Relaxed structures: KAg2VO4

In KAg2VO4, a fraction x of the Ag atoms was replaced by Li. Every composition used one cell of 16 atoms with 4 of these sites, and the atoms and the lattice relaxed.

KAg2VO4 (I-42m), relaxed in PBEsol (Quantum ESPRESSO):
{"group": "I-42m", "cell": {"a": 5.792, "c": 7.048}, "sites": [["Ag", "4d", 0, 0.5, 0.25], ["K", "2a", 0, 0, 0], ["O", "8i", 0.1723, 0.1723, 0.6418], ["V", "2b", 0, 0, 0.5]]}

K2LiAg3V2O8 (P-4), relaxed in PBEsol (Quantum ESPRESSO):
{"group": "P-4", "cell": {"a": 5.561, "c": 7.4}, "sites": [["Ag", "1a", 0, 0, 0], ["Ag", "1c", 0.5, 0.5, 0], ["Ag", "1d", 0.5, 0.5, 0.5], ["K", "2g", 0, 0.5, 0.2567], ["Li", "1b", 0, 0, 0.5], ["O", "4h", 0.1609, 0.3045, 0.5994], ["O", "4h", 0.1825, 0.676, 0.8686], ["V", "2g", 0, 0.5, 0.7336]]}

KLiAgVO4 (I-4), relaxed in HSE06 (VASP):
{"group": "I-4", "cell": {"a": 5.462, "c": 7.517}, "sites": [["Ag", "2c", 0, 0.5, 0.25], ["K", "2a", 0, 0, 0], ["Li", "2d", 0, 0.5, 0.75], ["O", "8g", 0.149, 0.207, 0.6322], ["V", "2b", 0, 0, 0.5]]}

KLiAgVO4 (I-4), relaxed in PBEsol (Quantum ESPRESSO):
{"group": "I-4", "cell": {"a": 5.422, "c": 7.315}, "sites": [["Ag", "2c", 0, 0.5, 0.25], ["K", "2a", 0, 0, 0], ["Li", "2d", 0, 0.5, 0.75], ["O", "8g", 0.1558, 0.2057, 0.6371], ["V", "2b", 0, 0, 0.5]]}

KLiAgVO4 (I-4), relaxed in r2SCAN (VASP):
{"group": "I-4", "cell": {"a": 5.471, "c": 7.331}, "sites": [["Ag", "2c", 0, 0.5, 0.25], ["K", "2a", 0, 0, 0], ["Li", "2d", 0, 0.5, 0.75], ["O", "8g", 0.1518, 0.2071, 0.6367], ["V", "2b", 0, 0, 0.5]]}

K2Li3AgV2O8 (P-4), relaxed in PBEsol (Quantum ESPRESSO) (doubtful: two programs disagree under PBEsol):
{"group": "P-4", "cell": {"a": 5.354, "c": 7.207}, "sites": [["Ag", "1b", 0, 0, 0.5], ["K", "2g", 0, 0.5, 0.2454], ["Li", "1a", 0, 0, 0], ["Li", "1c", 0.5, 0.5, 0], ["Li", "1d", 0.5, 0.5, 0.5], ["O", "4h", 0.1754, 0.6908, 0.9028], ["O", "4h", 0.2045, 0.3383, 0.6228], ["V", "2g", 0, 0.5, 0.7628]]}

K2Li3AgV2O8 (P-4), relaxed in r2SCAN (VASP) (doubtful: two programs disagree under PBEsol):
{"group": "P-4", "cell": {"a": 5.39, "c": 7.218}, "sites": [["Ag", "1b", 0, 0, 0.5], ["K", "2g", 0, 0.5, 0.2479], ["Li", "1a", 0, 0, 0], ["Li", "1c", 0.5, 0.5, 0], ["Li", "1d", 0.5, 0.5, 0.5], ["O", "4h", 0.1742, 0.6916, 0.9036], ["O", "4h", 0.2049, 0.3416, 0.623], ["V", "2g", 0, 0.5, 0.7639]]}
